Relaxed structures: Mo2S3Se

One point defect at a time was put into Mo2S3Se: Mo-on-S antisite (site 3 of 3); Mo interstitial. The perfect cell has 24 atoms. Its lattice was held, and the atoms relaxed.

A neutral Mo-on-S antisite (site 3 of 3) in Mo2S3Se (P3m1), 24-atom cell, spin-polarized, relaxed in rev-vdW-DF2 (VASP):
{"group": "P3m1", "cell": {"a": 6.399, "c": 12.494}, "sites": [["Mo", "1a", 0, 0, 0.4201], ["Mo", "1a", 0, 0, 0.7414], ["Mo", "1b", "1/3", "2/3", 0.2618], ["Mo", "3d", 0.0007, 0.5004, 0.7391], ["Mo", "3d", 0.3286, 0.1643, 0.2627], ["S", "1b", "1/3", "2/3", 0.6146], ["S", "1b", "1/3", "2/3", 0.8645], ["S", "3d", 0.0057, 0.5029, 0.3867], ["S", "3d", 0.3292, 0.1646, 0.6141], ["S", "3d", 0.3348, 0.1674, 0.8648], ["Se", "1a", 0, 0, 0.1246], ["Se", "3d", 0.0001, 0.5001, 0.1236]]}

A neutral Mo interstitial in Mo2S3Se (P3m1), 24-atom cell, spin-polarized, relaxed in rev-vdW-DF2 (VASP):
{"group": "P3m1", "cell": {"a": 6.399, "c": 12.494}, "sites": [["Mo", "1a", 0, 0, 0.2494], ["Mo", "1a", 0, 0, 0.7399], ["Mo", "1a", 0, 0, 0.9781], ["Mo", "3d", 0.0093, 0.5047, 0.7363], ["Mo", "3d", 0.5036, 0.0072, 0.2523], ["S", "1b", "1/3", "2/3", 0.6089], ["S", "1b", "1/3", "2/3", 0.8634], ["S", "1c", "2/3", "1/3", 0.3785], ["S", "3d", 0.1655, 0.3309, 0.3739], ["S", "3d", 0.3301, 0.165, 0.6141], ["S", "3d", 0.3422, 0.1711, 0.8644], ["Se", "1c", "2/3", "1/3", 0.1115], ["Se", "3d", 0.1718, 0.3436, 0.1116]]}
